Relaxed structures: CuInS2

One point defect at a time was put into CuInS2: S vacancy; In interstitial. The perfect cell has 32 atoms. Its lattice was held, and the atoms relaxed.

CuInS2 (P63/mmc), relaxed in PBE (CP2K):
{"group": "P6_3/mmc", "cell": {"a": 3.946, "c": 14.117}, "sites": [["Cu", "2c", "1/3", "2/3", 0.25], ["In", "2a", 0, 0, 0], ["S", "4f", "1/3", "2/3", 0.0979]]}

CuInS2 (P63/mmc), relaxed in RPBE (SIESTA):
{"group": "P6_3/mmc", "cell": {"a": 3.996, "c": 14.288}, "sites": [["Cu", "2d", "1/3", "2/3", 0.75], ["In", "2a", 0, 0, 0], ["S", "4f", "1/3", "2/3", 0.5975]]}

A neutral S vacancy in CuInS2 (P63/mmc), 32-atom cell, relaxed in PBEsol (VASP):
31
Lattice="7.7186 0 0 -3.8593 6.6845 0 0 0 13.9275" pbc="T T T"
In 5.678 3.416 0.01
In 7.565 0.119 0.093
In 1.759 3.432 0.093
S 3.74 2.25 1.359
S -1.999 5.676 1.36
S 1.735 5.692 1.394
S -0.174 2.338 1.543
Cu 3.801 2.058 3.475
Cu 1.835 5.623 3.513
Cu -1.812 5.7 3.477
Cu -0.483 2.507 3.681
S 3.879 2.127 5.597
S 2.087 5.467 5.612
S -1.843 5.582 5.598
In -1.306 2.966 6.043
In 0.176 6.569 6.988
In 2.267 3.34 7.232
In 4.018 6.373 7.232
S 6.037 1.146 8.198
S 0.088 4.209 8.2
S 2.021 1.048 8.379
S 4.209 4.241 8.512
Cu 6.196 1.354 10.345
Cu 0 3.983 10.35
Cu 1.502 1.36 10.436
Cu 3.757 4.51 10.551
S 5.734 1.23 12.46
S -0.119 4.46 12.461
S 1.711 1.249 12.556
S 3.697 4.56 12.655
In 3.721 0.091 13.773

A neutral S vacancy in CuInS2 (P63/mmc), 32-atom cell, relaxed in RPBE (SIESTA):
31
Lattice="7.9913 0 0 -3.9956 6.9207 0 0 0 14.2881" pbc="T T T"
In 7.831 0.093 0.066
In 1.838 3.553 0.066
S 3.869 2.352 1.39
S -2.1 5.854 1.39
S 1.826 5.867 1.425
S -0.164 2.401 1.516
Cu 3.862 2.226 3.573
Cu 2.006 5.763 3.601
Cu -1.996 5.921 3.573
Cu -0.463 2.57 3.721
S 3.968 2.219 5.758
S 2.191 5.654 5.772
S -1.938 5.829 5.758
In -1.445 3.137 6.091
In 0.212 6.795 7.143
In 2.35 3.482 7.475
In 4.15 6.601 7.474
S 6.228 1.157 8.399
S 0.113 4.405 8.4
S 2.135 1.071 8.571
S 4.367 4.397 8.73
Cu 6.167 1.209 10.618
Cu 0.04 4.433 10.619
Cu 1.855 1.234 10.735
Cu 3.869 4.684 10.818
S 5.897 1.231 12.824
S -0.115 4.659 12.824
S 1.812 1.261 12.917
S 3.839 4.704 12.983
In 3.845 0.087 14.21
In 5.883 3.524 14.282

A neutral In interstitial in CuInS2 (P63/mmc), 32-atom cell, relaxed in PBEsol (VASP):
{"group": "P-6m2", "cell": {"a": 7.719, "c": 13.928}, "sites": [["Cu", "1b", 0, 0, 0.5], ["Cu", "1c", "1/3", "2/3", 0], ["Cu", "3j", 0.4365, 0.2182, 0], ["Cu", "3k", 0.0928, 0.5464, 0.5], ["In", "1a", 0, 0, 0], ["In", "2i", "2/3", "1/3", 0.2642], ["In", "6n", 0.1679, 0.3357, 0.2485], ["S", "2g", 0, 0, 0.3471], ["S", "2h", "1/3", "2/3", 0.1494], ["S", "6n", 0.0133, 0.5066, 0.3518], ["S", "6n", 0.3467, 0.1734, 0.1501]]}

A neutral In interstitial in CuInS2 (P63/mmc), 32-atom cell, relaxed in RPBE (SIESTA):
{"group": "P-6m2", "cell": {"a": 7.991, "c": 14.288}, "sites": [["Cu", "1b", 0, 0, 0.5], ["Cu", "1c", "1/3", "2/3", 0], ["Cu", "3j", 0.4403, 0.2202, 0], ["Cu", "3k", 0.0245, 0.5122, 0.5], ["In", "1a", 0, 0, 0], ["In", "2i", "2/3", "1/3", 0.2602], ["In", "6n", 0.1674, 0.3348, 0.2486], ["S", "2g", 0, 0, 0.3462], ["S", "2h", "1/3", "2/3", 0.1513], ["S", "6n", 0.0068, 0.5034, 0.3486], ["S", "6n", 0.3449, 0.1725, 0.1504]]}
